Relaxed structures: TaNbC2

Hydrostatic pressure was applied to TaNbC2. The atoms and the lattice relaxed at each pressure.

TaNbC2 (P-3m1), at 4 GPa, relaxed in r2SCAN (VASP):
{"group": "P-3m1", "cell": {"a": 3.677, "c": 8.826}, "sites": [["C", "2d", "1/3", "2/3", 0.3761], ["C", "2d", "1/3", "2/3", 0.8739], ["Nb", "2d", "1/3", "2/3", 0.1245], ["Ta", "2d", "1/3", "2/3", 0.6255]]}

TaNbC2 (P-3m1), at 4 GPa, relaxed in PBEsol (VASP):
{"group": "P-3m1", "cell": {"a": 3.661, "c": 8.76}, "sites": [["C", "2d", "1/3", "2/3", 0.3758], ["C", "2d", "1/3", "2/3", 0.8742], ["Nb", "2d", "1/3", "2/3", 0.1246], ["Ta", "2d", "1/3", "2/3", 0.6254]]}

TaNbC2 (P-3m1), at 8 GPa, relaxed in r2SCAN (VASP):
{"group": "P-3m1", "cell": {"a": 3.658, "c": 8.791}, "sites": [["C", "2d", "1/3", "2/3", 0.3761], ["C", "2d", "1/3", "2/3", 0.8739], ["Nb", "2d", "1/3", "2/3", 0.1245], ["Ta", "2d", "1/3", "2/3", 0.6255]]}

TaNbC2 (P-3m1), at 8 GPa, relaxed in PBEsol (VASP):
{"group": "P-3m1", "cell": {"a": 3.642, "c": 8.726}, "sites": [["C", "2d", "1/3", "2/3", 0.3757], ["C", "2d", "1/3", "2/3", 0.8743], ["Nb", "2d", "1/3", "2/3", 0.1246], ["Ta", "2d", "1/3", "2/3", 0.6254]]}

TaNbC2 (P-3m1), at 12 GPa, relaxed in r2SCAN (VASP):
{"group": "P-3m1", "cell": {"a": 3.64, "c": 8.758}, "sites": [["C", "2d", "1/3", "2/3", 0.376], ["C", "2d", "1/3", "2/3", 0.874], ["Nb", "2d", "1/3", "2/3", 0.1245], ["Ta", "2d", "1/3", "2/3", 0.6254]]}

TaNbC2 (P-3m1), at 12 GPa, relaxed in PBEsol (VASP):
{"group": "P-3m1", "cell": {"a": 3.624, "c": 8.695}, "sites": [["C", "2d", "1/3", "2/3", 0.3757], ["C", "2d", "1/3", "2/3", 0.8743], ["Nb", "2d", "1/3", "2/3", 0.1246], ["Ta", "2d", "1/3", "2/3", 0.6254]]}

TaNbC2 (P-3m1), at 16 GPa, relaxed in r2SCAN (VASP):
{"group": "P-3m1", "cell": {"a": 3.623, "c": 8.727}, "sites": [["C", "2d", "1/3", "2/3", 0.376], ["C", "2d", "1/3", "2/3", 0.874], ["Nb", "2d", "1/3", "2/3", 0.1246], ["Ta", "2d", "1/3", "2/3", 0.6254]]}

TaNbC2 (P-3m1), at 16 GPa, relaxed in PBEsol (VASP):
{"group": "P-3m1", "cell": {"a": 3.607, "c": 8.665}, "sites": [["C", "2d", "1/3", "2/3", 0.3757], ["C", "2d", "1/3", "2/3", 0.8744], ["Nb", "2d", "1/3", "2/3", 0.1246], ["Ta", "2d", "1/3", "2/3", 0.6254]]}
